Relaxed structures: In2Ga2SbBi3

In In2Ga2SbBi3, every In atom was replaced by Al, Au or Tl. Each began in the structure of In2Ga2SbBi3, and the atoms and the lattice relaxed within its symmetry.

In2Ga2SbBi3 (Pm), relaxed in optB88-vdW (CP2K):
{"group": "Pm", "cell": {"a": 5.074, "b": 4.889, "c": 9.761, "beta": 90.2}, "sites": [["Bi", "1a", 0.3644, 0, 0.2424], ["Bi", "1a", 0.3744, 0, 0.7585], ["Bi", "1b", 0.6334, 0.5, 0.0091], ["Ga", "1a", 0.9992, 0, 0.0036], ["Ga", "1b", 0.0012, 0.5, 0.2525], ["In", "1a", 0.9985, 0, 0.4974], ["In", "1b", 0.9908, 0.5, 0.7494], ["Sb", "1b", 0.6381, 0.5, 0.4871]]}

Al2Ga2SbBi3 (Pm), relaxed in optB88-vdW (CP2K):
{"group": "Pm", "cell": {"a": 5.939, "b": 4.469, "c": 8.978, "beta": 90.04}, "sites": [["Al", "1a", 0.9949, 0, 0.5018], ["Al", "1b", 0.9943, 0.5, 0.2492], ["Bi", "1a", 0.309, 0, 0.2541], ["Bi", "1a", 0.3176, 0, 0.7446], ["Bi", "1b", 0.6778, 0.5, 0.0015], ["Ga", "1a", 0.001, 0, 0.9957], ["Ga", "1b", 0.9999, 0.5, 0.7546], ["Sb", "1b", 0.7055, 0.5, 0.4986]]}

Au2Ga2SbBi3 (Pm), relaxed in optB88-vdW (CP2K):
{"group": "Pm", "cell": {"a": 6.402, "b": 4.094, "c": 8.321, "beta": 93.61}, "sites": [["Au", "1a", 0.9804, 0, 0.4971], ["Au", "1b", 0.0056, 0.5, 0.7538], ["Bi", "1a", 0.3207, 0, 0.2526], ["Bi", "1a", 0.3616, 0, 0.7303], ["Bi", "1b", 0.6773, 0.5, 0.005], ["Ga", "1a", 0.0193, 0, 0.9665], ["Ga", "1b", 0.9832, 0.5, 0.2829], ["Sb", "1b", 0.6519, 0.5, 0.5118]]}

Tl2Ga2SbBi3 (Pm), relaxed in optB88-vdW (CP2K) (doubtful: it relaxed to a cell whose proportions differ from the given one's by over 8%):
{"group": "Pm", "cell": {"a": 4.922, "b": 4.383, "c": 11.856, "beta": 95.36}, "sites": [["Bi", "1a", 0.362, 0, 0.8125], ["Bi", "1a", 0.4266, 0, 0.2462], ["Bi", "1b", 0.5752, 0.5, 0.0107], ["Ga", "1a", 0.0196, 0, 0.0119], ["Ga", "1b", 0.9677, 0.5, 0.2434], ["Sb", "1b", 0.6462, 0.5, 0.4341], ["Tl", "1a", 0.1648, 0, 0.5185], ["Tl", "1b", 0.8379, 0.5, 0.7227]]}

Tl2Ga2SbBi3 (Pm), held on the lattice of In2Ga2SbBi3, relaxed in PBEsol (VASP):
{"group": "Pm", "cell": {"a": 4.776, "b": 4.772, "c": 9.495, "beta": 90.11}, "sites": [["Bi", "1a", 0.4076, 0, 0.2434], ["Bi", "1a", 0.4491, 0, 0.769], ["Bi", "1b", 0.5829, 0.5, 0.0106], ["Ga", "1a", 0.9978, 0, 0.0018], ["Ga", "1b", 0.9969, 0.5, 0.2503], ["Sb", "1b", 0.5706, 0.5, 0.4733], ["Tl", "1a", 0.997, 0, 0.5063], ["Tl", "1b", 0.9982, 0.5, 0.7453]]}
